Relaxed structures: Rb3ClBr2

In Rb3ClBr2, every Rb atom was replaced by Na or Tl. Each began in the structure of Rb3ClBr2, and the atoms and the lattice relaxed within its symmetry.

Rb3ClBr2 (P-3m1), relaxed in SCAN (GPAW):
{"group": "P-3m1", "cell": {"a": 4.798, "c": 11.756}, "sites": [["Br", "2d", "1/3", "2/3", 0.8278], ["Cl", "1b", 0, 0, 0.5], ["Rb", "1a", 0, 0, 0], ["Rb", "2d", "1/3", "2/3", 0.3441]]}

Rb3ClBr2 (P-3m1), relaxed in SCAN+rVV10 (VASP):
{"group": "P-3m1", "cell": {"a": 4.768, "c": 11.669}, "sites": [["Br", "2d", "1/3", "2/3", 0.8276], ["Cl", "1b", 0, 0, 0.5], ["Rb", "1a", 0, 0, 0], ["Rb", "2d", "1/3", "2/3", 0.3446]]}

Rb3ClBr2 (P-3m1), relaxed in HSEsol+SOC (our DFT code):
{"group": "P-3m1", "cell": {"a": 4.765, "c": 11.695}, "sites": [["Br", "2d", "1/3", "2/3", 0.8281], ["Cl", "1b", 0, 0, 0.5], ["Rb", "1a", 0, 0, 0], ["Rb", "2d", "1/3", "2/3", 0.3438]]}

Na3ClBr2 (P-3m1), relaxed in PBEsol (our DFT code):
{"group": "P-3m1", "cell": {"a": 4.115, "c": 10.086}, "sites": [["Br", "2d", "1/3", "2/3", 0.8277], ["Cl", "1b", 0, 0, 0.5], ["Na", "1a", 0, 0, 0], ["Na", "2d", "1/3", "2/3", 0.3447]]}

Na3ClBr2 (P-3m1), relaxed in r2SCAN (our DFT code):
{"group": "P-3m1", "cell": {"a": 4.127, "c": 10.108}, "sites": [["Br", "2d", "1/3", "2/3", 0.8276], ["Cl", "1b", 0, 0, 0.5], ["Na", "1a", 0, 0, 0], ["Na", "2d", "1/3", "2/3", 0.3446]]}

Na3ClBr2 (P-3m1), relaxed in SCAN (GPAW):
{"group": "P-3m1", "cell": {"a": 4.109, "c": 10.065}, "sites": [["Br", "2d", "1/3", "2/3", 0.8273], ["Cl", "1b", 0, 0, 0.5], ["Na", "1a", 0, 0, 0], ["Na", "2d", "1/3", "2/3", 0.345]]}

Na3ClBr2 (P-3m1), relaxed in SCAN+rVV10 (VASP):
{"group": "P-3m1", "cell": {"a": 4.065, "c": 10.007}, "sites": [["Br", "2d", "1/3", "2/3", 0.8285], ["Cl", "1b", 0, 0, 0.5], ["Na", "1a", 0, 0, 0], ["Na", "2d", "1/3", "2/3", 0.3426]]}

Na3ClBr2 (P-3m1), relaxed in HSEsol+SOC (our DFT code):
{"group": "P-3m1", "cell": {"a": 4.103, "c": 10.056}, "sites": [["Br", "2d", "1/3", "2/3", 0.8277], ["Cl", "1b", 0, 0, 0.5], ["Na", "1a", 0, 0, 0], ["Na", "2d", "1/3", "2/3", 0.3447]]}

Na3ClBr2 (P-3m1), relaxed in LDA (SIESTA):
{"group": "P-3m1", "cell": {"a": 4.03, "c": 9.865}, "sites": [["Br", "2d", "1/3", "2/3", 0.8274], ["Cl", "1b", 0, 0, 0.5], ["Na", "1a", 0, 0, 0], ["Na", "2d", "1/3", "2/3", 0.3449]]}

Tl3ClBr2 (P-3m1), relaxed in PBEsol (our DFT code):
{"group": "P-3m1", "cell": {"a": 4.586, "c": 11.217}, "sites": [["Br", "2d", "1/3", "2/3", 0.8283], ["Cl", "1b", 0, 0, 0.5], ["Tl", "1a", 0, 0, 0], ["Tl", "2d", "1/3", "2/3", 0.3437]]}

Tl3ClBr2 (P-3m1), relaxed in r2SCAN (our DFT code):
{"group": "P-3m1", "cell": {"a": 4.671, "c": 11.407}, "sites": [["Br", "2d", "1/3", "2/3", 0.8278], ["Cl", "1b", 0, 0, 0.5], ["Tl", "1a", 0, 0, 0], ["Tl", "2d", "1/3", "2/3", 0.3444]]}

Tl3ClBr2 (P-3m1), relaxed in SCAN (GPAW):
{"group": "P-3m1", "cell": {"a": 4.641, "c": 11.328}, "sites": [["Br", "2d", "1/3", "2/3", 0.8279], ["Cl", "1b", 0, 0, 0.5], ["Tl", "1a", 0, 0, 0], ["Tl", "2d", "1/3", "2/3", 0.3446]]}

Tl3ClBr2 (P-3m1), relaxed in SCAN+rVV10 (VASP):
{"group": "P-3m1", "cell": {"a": 4.613, "c": 11.249}, "sites": [["Br", "2d", "1/3", "2/3", 0.8281], ["Cl", "1b", 0, 0, 0.5], ["Tl", "1a", 0, 0, 0], ["Tl", "2d", "1/3", "2/3", 0.3446]]}

Tl3ClBr2 (P-3m1), relaxed in HSEsol+SOC (our DFT code):
{"group": "P-3m1", "cell": {"a": 4.598, "c": 11.236}, "sites": [["Br", "2d", "1/3", "2/3", 0.8284], ["Cl", "1b", 0, 0, 0.5], ["Tl", "1a", 0, 0, 0], ["Tl", "2d", "1/3", "2/3", 0.3435]]}

Tl3ClBr2 (P-3m1), relaxed in LDA (SIESTA):
{"group": "P-3m1", "cell": {"a": 4.512, "c": 11.014}, "sites": [["Br", "2d", "1/3", "2/3", 0.828], ["Cl", "1b", 0, 0, 0.5], ["Tl", "1a", 0, 0, 0], ["Tl", "2d", "1/3", "2/3", 0.3444]]}
